Relaxed structures: AgZn2GaO4

Hydrostatic pressure was applied to AgZn2GaO4. The atoms and the lattice relaxed at each pressure.

AgZn2GaO4 (P2/m), at 2 GPa, relaxed in PBEsol (VASP):
{"group": "P2/m", "cell": {"a": 5.373, "b": 2.944, "c": 6.231, "beta": 115.51}, "sites": [["Ag", "1e", 0.5, 0.5, 0], ["Ga", "1c", 0, 0, 0.5], ["O", "2m", 0.12, 0, 0.2425], ["O", "2n", 0.2871, 0.5, 0.6389], ["Zn", "1b", 0, 0.5, 0], ["Zn", "1g", 0.5, 0, 0.5]]}

AgZn2GaO4 (P2/m), at 4 GPa, relaxed in PBEsol (VASP):
{"group": "P2/m", "cell": {"a": 5.342, "b": 2.93, "c": 6.205, "beta": 115.26}, "sites": [["Ag", "1e", 0.5, 0.5, 0], ["Ga", "1c", 0, 0, 0.5], ["O", "2m", 0.1199, 0, 0.2422], ["O", "2n", 0.2881, 0.5, 0.6388], ["Zn", "1b", 0, 0.5, 0], ["Zn", "1g", 0.5, 0, 0.5]]}

AgZn2GaO4 (P2/m), at 6 GPa, relaxed in PBEsol (VASP):
{"group": "P2/m", "cell": {"a": 5.314, "b": 2.917, "c": 6.181, "beta": 115.02}, "sites": [["Ag", "1e", 0.5, 0.5, 0], ["Ga", "1c", 0, 0, 0.5], ["O", "2m", 0.12, 0, 0.2419], ["O", "2n", 0.2888, 0.5, 0.6389], ["Zn", "1b", 0, 0.5, 0], ["Zn", "1g", 0.5, 0, 0.5]]}
